LiCaP (F-43m)

LiCaP was derived from LiBeP (F-43m) by replacing Be by Ca.

The geometry is from r2SCAN (VASP, 520 eV cutoff) under symmetry constraints. Single-point runs followed with G0W0@HSE06 (VASP).

Computing times, on virtual CPUs of a shared Intel Xeon server
Method | k-points | One run
r2SCAN (VASP) | 9×9×9 | not given
r2SCAN+D3(BJ) (GPAW) | 9×9×9 | 70 s on 2 CPUs
TASK (GPAW) | 9×9×9 | 47 s on 2 CPUs
HSE06 (Quantum ESPRESSO) | 5×5×5 | not given
DD-r2SCANH (VASP) | 5×5×5 | not given
G0W0@HSE06 (VASP) | 6×6×6 | not given
One run is the wall time to compute the 3-atom cell from scratch, at fixed geometry with those k-points, plus any analysis of its bands, orbitals and charges, which differs between methods. One run of DD-r2SCANH (VASP) leaves out the run for its permittivity.

The G0W0@HSE06 gap is rough, as its basis and k-mesh aren't fully converged. The formation energy's elemental references include orthorhombic P. A mobility here is the drift mobility that phonons alone allow, with no impurities, defects or alloy disorder; a Hall mobility can be 0.6 to 2 times that. It is from the Boltzmann equation at the r2SCAN geometry, with bands fitted to a separate HSE06 run and spin–orbit coupling added. The phonons and couplings are PBEsol's, as the program for them takes no meta-GGA. The phonons are adjusted to match the speeds of sound and zone-centre vibrations of r2SCAN (VASP), and PBEsol's permittivity is lowered by a rule tuned to measured ones. In tests with r2SCAN the mobility was 0.7 to 1.2 times the highest measured one for the purest crystals (Si, Ge, GaAs and InP). Across 33 crystals this ratio was typically 1.3, as it was with PBEsol, and between 0.8 and 5 in four cases out of five. A change of under about 10% can be numerical.

Method | Band gap (eV) | Formation energy (eV/atom) | Volume per atom (Å³) | Electron mobility at 300 K (mean over directions), in cm²/(V s)
r2SCAN | 2.23 | −1.109 | 22.82 | 47
G0W0@HSE06 | 3.17 | n/a | n/a | n/a

In r2SCAN the gap is indirect; the valence edge is mainly P p and Ca d; the conduction edge is mainly Ca d. TASK in the program VASP has no result, as it failed a test of convergence.

At 0 K, r2SCAN finds no imaginary vibration at the zone centre.

The crystal is cubic, F-43m (No. 216), with a = 6.494 Å. Its sites are Li 4a (0, 0, 0); Ca 4b (0, 0, 1/2); P 4c (1/4, 1/4, 1/4).